Relaxed structures: Y4Ag4Se3STe4

In Y4Ag4Se3STe4, every Ag atom was replaced by Li or Cu. Each began in the structure of Y4Ag4Se3STe4, and the atoms and the lattice relaxed within its symmetry.

Y4Li4Se3STe4 (Pm), relaxed in PBEsol:
{"group": "Pm", "cell": {"a": 7.888, "b": 4.541, "c": 11.639, "beta": 103.11}, "sites": [["Li", "1a", 0.1944, 0, 0.5825], ["Li", "1a", 0.8085, 0, 0.4165], ["Li", "1b", 0.3013, 0.5, 0.4125], ["Li", "1b", 0.6942, 0.5, 0.5856], ["S", "1a", 0.6982, 0, 0.0924], ["Se", "1a", 0.304, 0, 0.9097], ["Se", "1b", 0.1963, 0.5, 0.093], ["Se", "1b", 0.8035, 0.5, 0.9097], ["Te", "1a", 0.11, 0, 0.3362], ["Te", "1a", 0.8873, 0, 0.6625], ["Te", "1b", 0.3875, 0.5, 0.6615], ["Te", "1b", 0.614, 0.5, 0.3385], ["Y", "1a", 0.3981, 0, 0.1643], ["Y", "1a", 0.612, 0, 0.8384], ["Y", "1b", 0.1121, 0.5, 0.8335], ["Y", "1b", 0.8786, 0.5, 0.1632]]}

Y4Li4Se3STe4 (Pm), relaxed in r2SCAN:
{"group": "Pm", "cell": {"a": 7.964, "b": 4.583, "c": 11.858, "beta": 103.01}, "sites": [["Li", "1a", 0.1941, 0, 0.5812], ["Li", "1a", 0.8089, 0, 0.4177], ["Li", "1b", 0.3017, 0.5, 0.414], ["Li", "1b", 0.6934, 0.5, 0.5837], ["S", "1a", 0.6985, 0, 0.0933], ["Se", "1a", 0.3045, 0, 0.9091], ["Se", "1b", 0.1966, 0.5, 0.0933], ["Se", "1b", 0.8028, 0.5, 0.9097], ["Te", "1a", 0.1103, 0, 0.3377], ["Te", "1a", 0.8871, 0, 0.6618], ["Te", "1b", 0.3872, 0.5, 0.6607], ["Te", "1b", 0.6141, 0.5, 0.3388], ["Y", "1a", 0.3976, 0, 0.1631], ["Y", "1a", 0.6123, 0, 0.8386], ["Y", "1b", 0.112, 0.5, 0.8348], ["Y", "1b", 0.8789, 0.5, 0.1625]]}

Y4Cu4Se3STe4 (Pm), relaxed in PBEsol:
{"group": "Pm", "cell": {"a": 7.281, "b": 4.208, "c": 13.212, "beta": 98.71}, "sites": [["Cu", "1a", 0.2247, 0, 0.557], ["Cu", "1a", 0.776, 0, 0.4401], ["Cu", "1b", 0.2739, 0.5, 0.4341], ["Cu", "1b", 0.7247, 0.5, 0.5654], ["S", "1a", 0.6975, 0, 0.1275], ["Se", "1a", 0.3073, 0, 0.8859], ["Se", "1b", 0.199, 0.5, 0.1142], ["Se", "1b", 0.8, 0.5, 0.8861], ["Te", "1a", 0.0903, 0, 0.3633], ["Te", "1a", 0.9103, 0, 0.6338], ["Te", "1b", 0.4022, 0.5, 0.6308], ["Te", "1b", 0.5967, 0.5, 0.3684], ["Y", "1a", 0.3926, 0, 0.212], ["Y", "1a", 0.6112, 0, 0.7851], ["Y", "1b", 0.1117, 0.5, 0.791], ["Y", "1b", 0.8821, 0.5, 0.2053]]}

Y4Cu4Se3STe4 (Pm), relaxed in r2SCAN:
{"group": "Pm", "cell": {"a": 7.358, "b": 4.252, "c": 13.65, "beta": 98.83}, "sites": [["Cu", "1a", 0.2193, 0, 0.5564], ["Cu", "1a", 0.7814, 0, 0.4408], ["Cu", "1b", 0.2789, 0.5, 0.4389], ["Cu", "1b", 0.7196, 0.5, 0.5606], ["S", "1a", 0.7017, 0, 0.1336], ["Se", "1a", 0.3025, 0, 0.8791], ["Se", "1b", 0.1998, 0.5, 0.1206], ["Se", "1b", 0.7995, 0.5, 0.8793], ["Te", "1a", 0.0982, 0, 0.3659], ["Te", "1a", 0.9022, 0, 0.6316], ["Te", "1b", 0.399, 0.5, 0.6304], ["Te", "1b", 0.6, 0.5, 0.3689], ["Y", "1a", 0.3952, 0, 0.2139], ["Y", "1a", 0.6085, 0, 0.7836], ["Y", "1b", 0.1089, 0.5, 0.7859], ["Y", "1b", 0.8854, 0.5, 0.2106]]}
